Relaxed structures: Li2MnNb3O8

In Li2MnNb3O8, every Nb atom was replaced by V or Ta. Each began in the structure of Li2MnNb3O8, and the atoms and the lattice relaxed within its symmetry.

Li2MnNb3O8 (R3m), spin-polarized, unstable to distortion according to a learned potential, relaxed in PBEsol (VASP):
{"group": "R3m", "cell": {"a": 6.002, "c": 15.219}, "sites": [["Li", "3a", 0, 0, 0.1254], ["Li", "3a", 0, 0, 0.4953], ["Mn", "3a", 0, 0, 0.8809], ["Nb", "9b", 0.1735, 0.3469, 0.3352], ["O", "3a", 0, 0, 0.2627], ["O", "3a", 0, 0, 0.7546], ["O", "9b", 0.021, 0.5105, 0.2544], ["O", "9b", 0.1769, 0.3539, 0.0708]]}

Li2MnV3O8 (R3m), spin-polarized, unstable to distortion according to a learned potential, relaxed in PBEsol (VASP):
{"group": "R3m", "cell": {"a": 5.719, "c": 14.645}, "sites": [["Li", "3a", 0, 0, 0.12], ["Li", "3a", 0, 0, 0.5029], ["Mn", "3a", 0, 0, 0.8737], ["O", "3a", 0, 0, 0.2528], ["O", "3a", 0, 0, 0.7379], ["O", "9b", 0.0223, 0.5111, 0.2635], ["O", "9b", 0.1789, 0.3577, 0.0738], ["V", "9b", 0.0209, 0.5105, 0.0004]]}

Li2MnV3O8 (R3m), held on the lattice of Li2MnNb3O8, spin-polarized, relaxed in PBEsol (VASP):
{"group": "R3m", "cell": {"a": 6.001, "c": 15.22}, "sites": [["Li", "3a", 0, 0, 0.1127], ["Li", "3a", 0, 0, 0.5046], ["Mn", "3a", 0, 0, 0.8787], ["O", "3a", 0, 0, 0.2567], ["O", "3a", 0, 0, 0.7384], ["O", "9b", 0.0243, 0.5122, 0.2681], ["O", "9b", 0.1836, 0.3672, 0.0684], ["V", "9b", 0.0218, 0.5109, 0.9998]]}
